Relaxed structures: MgHgZn2Se4

In MgHgZn2Se4, a fraction x of the Se atoms was replaced by S. Every composition used one cell of 8 atoms with 4 of these sites, and the atoms and the lattice relaxed.

MgHgZn2Se4 (Cm), relaxed in PBEsol (our DFT code):
{"group": "Cm", "cell": {"a": 15.357, "b": 4.112, "c": 7.077, "beta": 117.43}, "sites": [["Hg", "2a", 0.255, 0, 0.5872], ["Mg", "2a", 0.251, 0.5, 0.0822], ["Se", "2a", 0.1766, 0.5, 0.3358], ["Se", "2a", 0.1799, 0, 0.8539], ["Se", "2a", 0.4411, 0.5, 0.2756], ["Se", "2a", 0.4471, 0, 0.7803], ["Zn", "2a", 0.0009, 0, 0.666], ["Zn", "2a", 0.4983, 0, 0.1689]]}

MgHgZn2Se4 (Cm), relaxed in OFR2 (VASP):
{"group": "Cm", "cell": {"a": 15.353, "b": 4.105, "c": 7.076, "beta": 117.38}, "sites": [["Hg", "2a", 0.2557, 0, 0.5864], ["Mg", "2a", 0.2506, 0.5, 0.0818], ["Se", "2a", 0.1757, 0.5, 0.3327], ["Se", "2a", 0.1808, 0, 0.8555], ["Se", "2a", 0.4398, 0.5, 0.2757], ["Se", "2a", 0.4481, 0, 0.7815], ["Zn", "2a", 0.0019, 0, 0.6672], ["Zn", "2a", 0.4975, 0, 0.1692]]}

MgHgZn2Se4 (Cm), relaxed in r2SCAN+D4 (our DFT code):
{"group": "Cm", "cell": {"a": 15.386, "b": 4.117, "c": 7.095, "beta": 117.42}, "sites": [["Hg", "2a", 0.2559, 0, 0.5872], ["Mg", "2a", 0.2502, 0.5, 0.0819], ["Se", "2a", 0.1761, 0.5, 0.3343], ["Se", "2a", 0.1807, 0, 0.8552], ["Se", "2a", 0.4397, 0.5, 0.2748], ["Se", "2a", 0.4479, 0, 0.7811], ["Zn", "2a", 0.0017, 0, 0.6661], ["Zn", "2a", 0.4978, 0, 0.1693]]}

MgHgZn2Se4 (Cm), relaxed in r2SCANh+SOC (our DFT code):
{"group": "Cm", "cell": {"a": 15.394, "b": 4.127, "c": 7.111, "beta": 117.5}, "sites": [["Hg", "2a", 0.2551, 0, 0.587], ["Mg", "2a", 0.2503, 0.5, 0.082], ["Se", "2a", 0.1772, 0.5, 0.3366], ["Se", "2a", 0.181, 0, 0.8548], ["Se", "2a", 0.4401, 0.5, 0.2747], ["Se", "2a", 0.4469, 0, 0.78], ["Zn", "2a", 0.0013, 0, 0.6659], ["Zn", "2a", 0.4982, 0, 0.169]]}

MgHgZn2Se4 (Cm), relaxed in vdW-DF-C09 (SIESTA):
{"group": "Cm", "cell": {"a": 15.473, "b": 4.162, "c": 7.12, "beta": 117.39}, "sites": [["Hg", "2a", 0.2545, 0, 0.9219], ["Mg", "2a", 0.251, 0.5, 0.4183], ["Se", "2a", 0.1767, 0.5, 0.0165], ["Se", "2a", 0.1813, 0, 0.5043], ["Se", "2a", 0.4402, 0.5, 0.6071], ["Se", "2a", 0.4469, 0, 0.1161], ["Zn", "2a", 0.0018, 0, 0.3374], ["Zn", "2a", 0.4976, 0, 0.8284]]}

MgHgZn2Se3S (Cm), relaxed in PBEsol (our DFT code):
{"group": "Cm", "cell": {"a": 15.137, "b": 4.068, "c": 7.011, "beta": 117.47}, "sites": [["Hg", "2a", 0.2564, 0, 0.5933], ["Mg", "2a", 0.2435, 0.5, 0.0631], ["S", "2a", 0.1805, 0, 0.8515], ["Se", "2a", 0.1773, 0.5, 0.3367], ["Se", "2a", 0.4373, 0.5, 0.2753], ["Se", "2a", 0.4505, 0, 0.7854], ["Zn", "2a", 0.007, 0, 0.6715], ["Zn", "2a", 0.4973, 0, 0.1732]]}

MgHgZn2Se3S (Cm), relaxed in r2SCAN (our DFT code):
{"group": "Cm", "cell": {"a": 15.229, "b": 4.086, "c": 7.055, "beta": 117.5}, "sites": [["Hg", "2a", 0.2568, 0, 0.5932], ["Mg", "2a", 0.2432, 0.5, 0.0642], ["S", "2a", 0.1812, 0, 0.8536], ["Se", "2a", 0.1768, 0.5, 0.3355], ["Se", "2a", 0.4365, 0.5, 0.2744], ["Se", "2a", 0.4508, 0, 0.7851], ["Zn", "2a", 0.0076, 0, 0.6713], ["Zn", "2a", 0.4971, 0, 0.1727]]}

MgHgZn2Se3S (Cm), relaxed in OFR2 (VASP):
{"group": "Cm", "cell": {"a": 15.142, "b": 4.059, "c": 7.004, "beta": 117.45}, "sites": [["Hg", "2a", 0.2428, 0.5, 0.4071], ["Mg", "2a", 0.2567, 0, 0.9357], ["S", "2a", 0.3186, 0.5, 0.1457], ["Se", "2a", 0.0487, 0.5, 0.2145], ["Se", "2a", 0.0639, 0, 0.7254], ["Se", "2a", 0.3239, 0, 0.6661], ["Zn", "2a", 0.0035, 0.5, 0.8274], ["Zn", "2a", 0.492, 0.5, 0.3282]]}

MgHgZn2Se3S (Cm), relaxed in r2SCANh+SOC (our DFT code):
{"group": "Cm", "cell": {"a": 15.186, "b": 4.081, "c": 7.043, "beta": 117.54}, "sites": [["Hg", "2a", 0.2561, 0, 0.5933], ["Mg", "2a", 0.2434, 0.5, 0.0643], ["S", "2a", 0.1814, 0, 0.8533], ["Se", "2a", 0.1779, 0.5, 0.3375], ["Se", "2a", 0.4368, 0.5, 0.2741], ["Se", "2a", 0.4499, 0, 0.7841], ["Zn", "2a", 0.0071, 0, 0.6708], ["Zn", "2a", 0.4975, 0, 0.1725]]}

MgHgZn2Se2S2 (Cm), relaxed in r2SCAN (our DFT code):
{"group": "Cm", "cell": {"a": 15.078, "b": 4.029, "c": 6.963, "beta": 117.46}, "sites": [["Hg", "2a", 0.2433, 0.5, 0.4087], ["Mg", "2a", 0.2502, 0, 0.9277], ["S", "2a", 0.0628, 0, 0.7239], ["S", "2a", 0.3174, 0.5, 0.1439], ["Se", "2a", 0.0492, 0.5, 0.2153], ["Se", "2a", 0.3267, 0, 0.6701], ["Zn", "2a", 0.0075, 0.5, 0.8231], ["Zn", "2a", 0.493, 0.5, 0.3373]]}

MgHgZn2Se2S2 (Cm), relaxed in OFR2 (VASP):
{"group": "Cm", "cell": {"a": 14.995, "b": 4.003, "c": 6.911, "beta": 117.4}, "sites": [["Hg", "2a", 0.2571, 0, 0.5908], ["Mg", "2a", 0.2501, 0.5, 0.0723], ["S", "2a", 0.1827, 0, 0.8567], ["S", "2a", 0.4368, 0.5, 0.2764], ["Se", "2a", 0.1726, 0.5, 0.3279], ["Se", "2a", 0.4514, 0, 0.7855], ["Zn", "2a", 0.0073, 0, 0.6632], ["Zn", "2a", 0.492, 0, 0.1771]]}

MgHgZn2Se2S2 (Cm), relaxed in r2SCAN+D4 (our DFT code):
{"group": "Cm", "cell": {"a": 15.027, "b": 4.013, "c": 6.932, "beta": 117.4}, "sites": [["Hg", "2a", 0.2428, 0.5, 0.4089], ["Mg", "2a", 0.2502, 0, 0.9278], ["S", "2a", 0.0632, 0, 0.7238], ["S", "2a", 0.3173, 0.5, 0.144], ["Se", "2a", 0.0489, 0.5, 0.2148], ["Se", "2a", 0.3271, 0, 0.6707], ["Zn", "2a", 0.0079, 0.5, 0.8228], ["Zn", "2a", 0.4927, 0.5, 0.3372]]}

MgHgZn2Se2S2 (Cm), relaxed in r2SCANh+SOC (our DFT code):
{"group": "Cm", "cell": {"a": 15.038, "b": 4.025, "c": 6.952, "beta": 117.52}, "sites": [["Hg", "2a", 0.256, 0, 0.5915], ["Mg", "2a", 0.25, 0.5, 0.0724], ["S", "2a", 0.1827, 0, 0.8559], ["S", "2a", 0.4374, 0.5, 0.2757], ["Se", "2a", 0.1744, 0.5, 0.3319], ["Se", "2a", 0.4499, 0, 0.7837], ["Zn", "2a", 0.0065, 0, 0.6623], ["Zn", "2a", 0.4929, 0, 0.1766]]}

MgHgZn2Se2S2 (Cm), relaxed in vdW-DF-C09 (SIESTA):
{"group": "Cm", "cell": {"a": 15.128, "b": 4.048, "c": 6.955, "beta": 117.32}, "sites": [["Hg", "2a", 0.2563, 0, 0.9172], ["Mg", "2a", 0.2502, 0.5, 0.4263], ["S", "2a", 0.1822, 0, 0.5056], ["S", "2a", 0.4369, 0.5, 0.6014], ["Se", "2a", 0.1741, 0.5, 0.0151], ["Se", "2a", 0.4507, 0, 0.1195], ["Zn", "2a", 0.0068, 0, 0.3551], ["Zn", "2a", 0.4927, 0, 0.8099]]}

MgHgZn2SeS3 (Cm), relaxed in HSE06 (our DFT code):
{"group": "Cm", "cell": {"a": 14.877, "b": 4.012, "c": 6.925, "beta": 117.67}, "sites": [["Hg", "2a", 0.2493, 0, 0.5785], ["Mg", "2a", 0.2493, 0.5, 0.0827], ["S", "2a", 0.1754, 0.5, 0.3321], ["S", "2a", 0.1847, 0, 0.8601], ["S", "2a", 0.4396, 0.5, 0.2761], ["Se", "2a", 0.4473, 0, 0.78], ["Zn", "2a", 0.0064, 0, 0.6625], ["Zn", "2a", 0.4981, 0, 0.1781]]}

MgHgZn2SeS3 (Cm), relaxed in PBEsol (our DFT code):
{"group": "Cm", "cell": {"a": 14.783, "b": 3.972, "c": 6.844, "beta": 117.52}, "sites": [["Hg", "2a", 0.2497, 0.5, 0.422], ["Mg", "2a", 0.2502, 0, 0.9171], ["S", "2a", 0.0595, 0, 0.7226], ["S", "2a", 0.3167, 0.5, 0.1428], ["S", "2a", 0.3263, 0, 0.6691], ["Se", "2a", 0.0521, 0.5, 0.2187], ["Zn", "2a", 0.002, 0.5, 0.8204], ["Zn", "2a", 0.4935, 0.5, 0.3373]]}

MgHgZn2SeS3 (Cm), relaxed in r2SCAN (our DFT code):
{"group": "Cm", "cell": {"a": 14.856, "b": 3.993, "c": 6.893, "beta": 117.49}, "sites": [["Hg", "2a", 0.2508, 0, 0.5784], ["Mg", "2a", 0.2493, 0.5, 0.0826], ["S", "2a", 0.1736, 0.5, 0.3296], ["S", "2a", 0.1838, 0, 0.859], ["S", "2a", 0.4396, 0.5, 0.2769], ["Se", "2a", 0.4482, 0, 0.7815], ["Zn", "2a", 0.0069, 0, 0.6627], ["Zn", "2a", 0.4979, 0, 0.1793]]}

MgHgZn2SeS3 (Cm), relaxed in OFR2 (VASP):
{"group": "Cm", "cell": {"a": 14.781, "b": 3.969, "c": 6.846, "beta": 117.43}, "sites": [["Hg", "2a", 0.2511, 0, 0.5778], ["Mg", "2a", 0.2496, 0.5, 0.0827], ["S", "2a", 0.1728, 0.5, 0.3275], ["S", "2a", 0.1841, 0, 0.8598], ["S", "2a", 0.4392, 0.5, 0.2772], ["Se", "2a", 0.4487, 0, 0.7822], ["Zn", "2a", 0.0073, 0, 0.6636], ["Zn", "2a", 0.4972, 0, 0.1791]]}

MgHgZn2SeS3 (Cm), relaxed in r2SCANh+SOC (our DFT code):
{"group": "Cm", "cell": {"a": 14.822, "b": 3.988, "c": 6.881, "beta": 117.55}, "sites": [["Hg", "2a", 0.2503, 0, 0.5786], ["Mg", "2a", 0.2494, 0.5, 0.0827], ["S", "2a", 0.1746, 0.5, 0.3318], ["S", "2a", 0.184, 0, 0.8586], ["S", "2a", 0.4397, 0.5, 0.2764], ["Se", "2a", 0.4474, 0, 0.7806], ["Zn", "2a", 0.0064, 0, 0.6624], ["Zn", "2a", 0.4981, 0, 0.179]]}

MgHgZn2S4 (Cm), relaxed in PBEsol (our DFT code):
{"group": "Cm", "cell": {"a": 14.635, "b": 3.917, "c": 6.739, "beta": 117.38}, "sites": [["Hg", "2a", 0.244, 0.5, 0.4127], ["Mg", "2a", 0.2496, 0, 0.9177], ["S", "2a", 0.0518, 0.5, 0.219], ["S", "2a", 0.0595, 0, 0.7245], ["S", "2a", 0.3199, 0.5, 0.1453], ["S", "2a", 0.3247, 0, 0.6663], ["Zn", "2a", 0.0023, 0.5, 0.8312], ["Zn", "2a", 0.4982, 0.5, 0.3335]]}

MgHgZn2S4 (Cm), relaxed in r2SCAN (our DFT code):
{"group": "Cm", "cell": {"a": 14.714, "b": 3.938, "c": 6.79, "beta": 117.41}, "sites": [["Hg", "2a", 0.2435, 0.5, 0.4126], ["Mg", "2a", 0.2505, 0, 0.9181], ["S", "2a", 0.0512, 0.5, 0.2184], ["S", "2a", 0.0607, 0, 0.7251], ["S", "2a", 0.3191, 0.5, 0.1438], ["S", "2a", 0.325, 0, 0.6676], ["Zn", "2a", 0.0025, 0.5, 0.8309], ["Zn", "2a", 0.4976, 0.5, 0.3334]]}

MgHgZn2S4 (Cm), relaxed in OFR2 (VASP):
{"group": "Cm", "cell": {"a": 14.654, "b": 3.919, "c": 6.751, "beta": 117.35}, "sites": [["Hg", "2a", 0.2569, 0, 0.5877], ["Mg", "2a", 0.2497, 0.5, 0.0822], ["S", "2a", 0.1745, 0.5, 0.3312], ["S", "2a", 0.1809, 0, 0.8571], ["S", "2a", 0.439, 0.5, 0.2746], ["S", "2a", 0.4495, 0, 0.782], ["Zn", "2a", 0.0025, 0, 0.6662], ["Zn", "2a", 0.4971, 0, 0.169]]}

MgHgZn2S4 (Cm), relaxed in r2SCAN+D4 (our DFT code):
{"group": "Cm", "cell": {"a": 14.667, "b": 3.923, "c": 6.761, "beta": 117.37}, "sites": [["Hg", "2a", 0.2569, 0, 0.5874], ["Mg", "2a", 0.2496, 0.5, 0.082], ["S", "2a", 0.1747, 0.5, 0.3321], ["S", "2a", 0.1809, 0, 0.8561], ["S", "2a", 0.4391, 0.5, 0.2748], ["S", "2a", 0.449, 0, 0.7818], ["Zn", "2a", 0.0026, 0, 0.6667], ["Zn", "2a", 0.4973, 0, 0.1691]]}

MgHgZn2S4 (Cm), relaxed in r2SCANh+SOC (our DFT code):
{"group": "Cm", "cell": {"a": 14.678, "b": 3.935, "c": 6.781, "beta": 117.46}, "sites": [["Hg", "2a", 0.2559, 0, 0.5873], ["Mg", "2a", 0.2496, 0.5, 0.0819], ["S", "2a", 0.1761, 0.5, 0.3344], ["S", "2a", 0.1811, 0, 0.8558], ["S", "2a", 0.4395, 0.5, 0.2746], ["S", "2a", 0.448, 0, 0.7807], ["Zn", "2a", 0.002, 0, 0.6663], ["Zn", "2a", 0.4978, 0, 0.1689]]}

MgHgZn2S4 (Cm), relaxed in vdW-DF-C09 (SIESTA):
{"group": "Cm", "cell": {"a": 14.767, "b": 3.953, "c": 6.781, "beta": 117.33}, "sites": [["Hg", "2a", 0.2561, 0, 0.5879], ["Mg", "2a", 0.2502, 0.5, 0.0827], ["S", "2a", 0.1755, 0.5, 0.3341], ["S", "2a", 0.1806, 0, 0.8573], ["S", "2a", 0.4394, 0.5, 0.2735], ["S", "2a", 0.4482, 0, 0.7799], ["Zn", "2a", 0.0021, 0, 0.6661], ["Zn", "2a", 0.4978, 0, 0.1686]]}
